Relaxed structures: TaNbC2

A uniaxial stress strained TaNbC2 along [1-100]. Positive strain is tensile. Indices refer to the conventional cell of the ordered crystal (R-3m). On the cubic axes of the simpler crystal in which Nb and Ta aren't told apart, [1-100] is of the type <211>. The atoms and the rest of the lattice relaxed, so that the only stress is the imposed one.

TaNbC2 (R-3m), -0.75% uniaxial strain along [1-100], relaxed in PBEsol (VASP):
{"group": "C2/m", "cell": {"a": 5.403, "b": 3.148, "c": 5.459, "beta": 109.39}, "sites": [["C", "4i", 0.249, 0, 0.747], ["Nb", "2a", 0, 0, 0], ["Ta", "2d", 0, 0.5, 0.5]]}

TaNbC2 (R-3m), -1.5% uniaxial strain along [1-100], relaxed in PBEsol (VASP):
{"group": "C2/m", "cell": {"a": 5.362, "b": 3.153, "c": 5.47, "beta": 109.34}, "sites": [["C", "4i", 0.249, 0, 0.7471], ["Nb", "2a", 0, 0, 0], ["Ta", "2d", 0, 0.5, 0.5]]}

TaNbC2 (R-3m), -2.25% uniaxial strain along [1-100], relaxed in PBEsol (VASP):
{"group": "C2/m", "cell": {"a": 5.321, "b": 3.158, "c": 5.48, "beta": 109.29}, "sites": [["C", "4i", 0.249, 0, 0.7471], ["Nb", "2a", 0, 0, 0], ["Ta", "2d", 0, 0.5, 0.5]]}

TaNbC2 (R-3m), -2.25% uniaxial strain along [1-100], other dimensions held, relaxed in PBEsol (VASP):
{"group": "C2/m", "cell": {"a": 5.321, "b": 3.143, "c": 5.436, "beta": 109.05}, "sites": [["C", "4i", 0.249, 0, 0.7473], ["Nb", "2a", 0, 0, 0], ["Ta", "2d", 0, 0.5, 0.5]]}
